Relaxed structures from a DFT study of interstitial P in GeO2 (P42/mnm)

They can include metastable forms and reference structures, such as a clean host or a free molecule. Learned potentials proposed many of the starting structures, and made any amorphous part.

A periodic cell (Ge32O64P, charge -1), relaxed in DD-RSH-CAM:
97
Lattice="0 8.8233 -5.7402 8.8233 0 -5.7402 -8.8233 0 -5.7402" pbc="T T T"
P 1.223 8.491 -15.797
O -1.434 7.493 -14.348
O 0.807 3.548 -12.914
O -0.833 5.309 -12.935
Ge -2.212 6.627 -12.91
Ge 2.2 6.623 -12.917
O -3.564 7.981 -12.91
O 0.838 7.953 -12.868
O 5.259 7.981 -12.939
O 1.387 1.62 -11.496
O -1.389 3.114 -11.512
O 3.144 3.162 -11.487
Ge -0.005 4.431 -11.494
Ge 4.45 4.458 -11.471
O -3.035 5.759 -11.487
O 1.387 5.76 -11.476
O -5.736 7.383 -11.481
O -1.361 7.49 -11.484
O 3.074 7.483 -11.489
O 7.389 7.491 -11.502
Ge -4.427 8.822 -11.477
Ge 0.057 8.812 -11.473
O -1.12 0.976 -10.055
Ge -2.284 2.286 -10.054
Ge 2.254 2.352 -10.054
O -3.549 3.565 -10.054
O 0.852 3.649 -10.053
O 5.314 3.603 -10.053
O -5.129 5.173 -10.054
O -0.856 5.298 -10.054
O 3.61 5.323 -10.053
Ge -6.478 6.255 -10.054
Ge -2.19 6.637 -10.055
Ge 2.237 6.616 -10.054
Ge 6.61 6.614 -10.053
O -3.566 7.962 -10.054
O 0.885 7.965 -10.055
O 5.258 7.997 -10.054
O -8.038 6.988 -10.044
Ge -4.414 0.021 -8.605
Ge -0.244 0.116 -8.567
O -3.124 1.407 -8.567
O 1.386 1.622 -8.607
O -5.727 3.068 -8.606
O -1.388 3.113 -8.596
O 3.143 3.16 -8.62
Ge -8.802 4.405 -8.609
Ge -4.356 4.392 -8.566
Ge -0.006 4.431 -8.613
Ge 4.45 4.457 -8.636
O -3.036 5.759 -8.621
O 1.387 5.76 -8.632
O 5.785 5.775 -8.62
O -5.735 7.382 -8.628
O -1.363 7.489 -8.625
O 3.074 7.483 -8.619
Ge -4.427 8.822 -8.631
Ge 0.056 8.812 -8.638
O -7.274 5.49 -8.486
O -5.281 0.849 -7.157
O 3.542 0.849 -7.211
Ge -2.225 2.245 -7.163
Ge 6.598 2.245 -7.206
Ge -6.591 2.273 -7.169
Ge 2.233 2.275 -7.195
O -3.517 3.582 -7.159
O 0.808 3.55 -7.192
O 5.306 3.582 -7.208
O -5.172 5.296 -7.167
O -0.835 5.309 -7.174
O 3.65 5.295 -7.2
Ge -2.215 6.625 -7.199
Ge 2.201 6.623 -7.193
O 0.836 7.952 -7.242
O -0.883 0.898 -7.123
O 1.545 5.497 -5.88
Ge 4.409 0.021 -5.762
Ge 8.575 0.105 -5.805
O 1.38 1.377 -5.754
O 5.7 1.407 -5.801
O 3.096 3.069 -5.761
Ge 0.019 4.406 -5.759
Ge 4.469 4.393 -5.802
O -3.046 1.366 -5.739
O -1.343 3.066 -5.739
O -3.039 5.774 -5.746
O -0.811 0.847 -4.314
O -5.17 0.938 -4.313
O 3.561 0.871 -4.314
Ge -2.196 2.209 -4.313
Ge 2.212 2.204 -4.313
O 0.871 3.55 -4.314
O -0.867 5.222 -4.314
O -3.046 1.365 -2.889
O 1.38 1.377 -2.873
O -1.343 3.066 -2.889
O -0.883 0.897 -1.506

A periodic cell (Ge32O64P, charge +2, net moment 1 μB), relaxed in DD-RSH-CAM:
97
Lattice="0 8.8233 -5.7402 8.8233 0 -5.7402 -8.8233 0 -5.7402" pbc="T T T"
O 0.781 7.949 -15.801
O -1.403 7.436 -14.363
Ge -0.129 8.723 -14.355
O -0.879 5.266 -12.972
O -3.56 7.927 -12.959
O 0.84 7.968 -12.953
O 0.841 3.54 -12.924
Ge -2.207 6.607 -12.906
Ge 2.179 6.624 -12.944
O 5.264 7.927 -12.902
Ge -0.091 4.455 -11.559
O -1.366 3.046 -11.504
Ge -4.39 4.43 -11.466
O 1.334 5.714 -11.498
O -3.031 5.758 -11.486
O 3.031 7.448 -11.5
O -5.788 7.487 -11.476
O -1.33 7.453 -11.501
Ge -4.352 8.703 -11.526
Ge 0.012 8.804 -11.507
Ge 4.377 8.818 -11.489
O 1.154 1.357 -11.406
O -0.924 0.826 -10.06
P 1.374 2.083 -10.061
Ge -2.264 2.199 -10.06
Ge 3.482 2.477 -10.06
O 5.078 3.419 -10.061
O 0.663 3.452 -10.061
O -3.547 3.567 -10.06
O 3.547 5.237 -10.061
O -5.25 5.283 -10.06
O -0.847 5.254 -10.061
Ge -6.634 6.608 -10.06
Ge -2.174 6.607 -10.06
Ge 2.17 6.605 -10.06
Ge 6.598 6.613 -10.06
O -3.508 7.9 -10.06
O 0.854 7.957 -10.06
O 5.239 7.956 -10.06
O 1.153 1.357 -8.716
O -5.747 3.073 -8.666
Ge -4.39 4.43 -8.655
O -3.099 1.353 -8.615
O -1.366 3.046 -8.617
Ge -0.091 4.455 -8.562
O 1.334 5.714 -8.623
O -7.481 5.756 -8.629
O -3.031 5.757 -8.635
O 5.776 5.76 -8.638
O 3.032 7.448 -8.62
O -5.788 7.487 -8.645
O -1.329 7.452 -8.62
Ge -4.352 8.703 -8.594
Ge 0.012 8.804 -8.613
Ge 4.377 8.818 -8.632
Ge 4.439 4.571 -8.518
O 3.205 3.148 -8.422
Ge -6.567 2.251 -7.275
O -5.248 5.34 -7.254
O -5.298 0.828 -7.157
O -0.885 0.822 -7.186
O 3.526 0.828 -7.223
Ge -2.228 2.205 -7.19
Ge 6.595 2.206 -7.191
O 0.841 3.541 -7.198
O -3.513 3.624 -7.219
O 5.311 3.624 -7.162
Ge -2.207 6.607 -7.215
Ge 2.18 6.625 -7.176
O 0.84 7.968 -7.167
Ge 2.257 2.251 -7.105
O -0.879 5.266 -7.149
O 3.575 5.34 -7.126
O -5.618 3.148 -5.959
Ge -4.385 4.571 -5.862
O -3.068 1.328 -5.756
O 1.352 1.352 -5.764
O 5.724 1.354 -5.765
O 1.342 5.756 -5.752
O -1.403 7.436 -5.758
Ge -0.129 8.723 -5.766
O -1.379 3.05 -5.738
O 3.076 3.073 -5.714
Ge -0.003 4.397 -5.733
O -3.047 5.759 -5.742
O -5.097 0.751 -4.32
O -0.825 0.818 -4.32
O 3.53 0.839 -4.32
Ge -2.115 2.11 -4.32
Ge 2.201 2.197 -4.32
O 0.843 3.538 -4.32
O -0.869 5.258 -4.32
O -3.068 1.329 -2.885
O 1.352 1.352 -2.875
O -1.379 3.05 -2.903
Ge -0.003 4.397 -2.908
O -0.885 0.822 -1.455

A periodic cell (Ge32O64P, charge +5), relaxed in r2SCAN:
97
Lattice="0 8.8233 -5.7402 8.8233 0 -5.7402 -8.8233 0 -5.7402" pbc="T T T"
O 0.78 7.949 -15.801
O 1.32 5.754 -14.362
O -1.414 7.481 -14.38
Ge -0.038 8.61 -14.262
O -0.873 5.29 -12.98
O -3.551 7.949 -12.963
O 0.847 3.528 -12.901
Ge -2.216 6.615 -12.903
Ge 2.199 6.592 -12.929
O 0.889 7.933 -12.89
O 5.272 7.949 -12.897
Ge -0.065 4.491 -11.564
O -1.353 3.071 -11.486
Ge -4.423 4.433 -11.486
O -3.049 5.75 -11.489
O 1.366 5.699 -11.476
O -5.804 7.47 -11.485
O -1.33 7.468 -11.499
O 3.058 7.455 -11.503
O 7.41 7.481 -11.482
Ge -4.387 8.686 -11.529
Ge 0.023 8.816 -11.483
Ge 4.377 8.82 -11.484
O 1.276 1.35 -11.377
O -0.679 1.075 -10.06
P 0.697 1.897 -10.06
Ge -2.353 2.303 -10.059
Ge 3.728 2.397 -10.06
O 0.784 3.413 -10.06
O 5.188 3.495 -10.06
O -3.597 3.593 -10.06
O -5.275 5.28 -10.061
O -0.831 5.251 -10.06
O 3.582 5.274 -10.061
Ge -6.624 6.566 -10.06
Ge -2.183 6.61 -10.062
Ge 2.201 6.625 -10.059
Ge 6.59 6.604 -10.062
O -3.532 7.923 -10.06
O 0.873 7.957 -10.061
O 5.253 7.959 -10.06
O 1.276 1.35 -8.743
O 5.691 1.365 -8.663
O -3.052 1.332 -8.635
O -5.754 3.079 -8.634
O -1.352 3.072 -8.635
O 3.089 3.139 -8.588
Ge -4.424 4.434 -8.636
Ge -0.064 4.491 -8.555
O 1.365 5.698 -8.645
O -3.049 5.751 -8.632
O 5.787 5.766 -8.623
O -5.804 7.472 -8.636
O -1.331 7.467 -8.622
O 3.059 7.456 -8.617
Ge -4.387 8.687 -8.591
Ge 0.025 8.815 -8.637
Ge 4.378 8.82 -8.636
Ge 4.434 4.58 -8.54
O -0.848 0.832 -7.203
O 3.527 0.852 -7.237
Ge -6.584 2.245 -7.226
Ge -2.23 2.206 -7.191
Ge 2.24 2.244 -7.154
Ge 6.594 2.205 -7.192
O 0.848 3.527 -7.219
O -3.555 3.581 -7.194
O 5.27 3.58 -7.187
O -5.278 5.31 -7.237
Ge -2.216 6.614 -7.216
Ge 2.2 6.591 -7.194
O 0.889 7.932 -7.231
O -5.297 0.852 -7.144
O -0.873 5.29 -7.139
O 3.547 5.309 -7.145
Ge -0.038 8.611 -5.859
O 1.351 1.347 -5.781
O -1.36 3.046 -5.759
O -5.735 3.139 -5.793
Ge -4.392 4.58 -5.842
O -3.038 5.764 -5.758
O 1.321 5.754 -5.759
O 5.772 1.334 -5.746
O -3.131 1.366 -5.717
O 3.071 3.08 -5.748
Ge 0.001 4.395 -5.737
O -5.313 0.687 -4.32
O -0.828 0.825 -4.32
O 3.541 0.869 -4.32
Ge -2.079 2.134 -4.319
Ge 2.202 2.205 -4.322
O 0.846 3.527 -4.32
O -0.88 5.26 -4.32
O 1.352 1.348 -2.861
O -1.359 3.047 -2.881
Ge 0 4.396 -2.903
O -0.848 0.832 -1.438
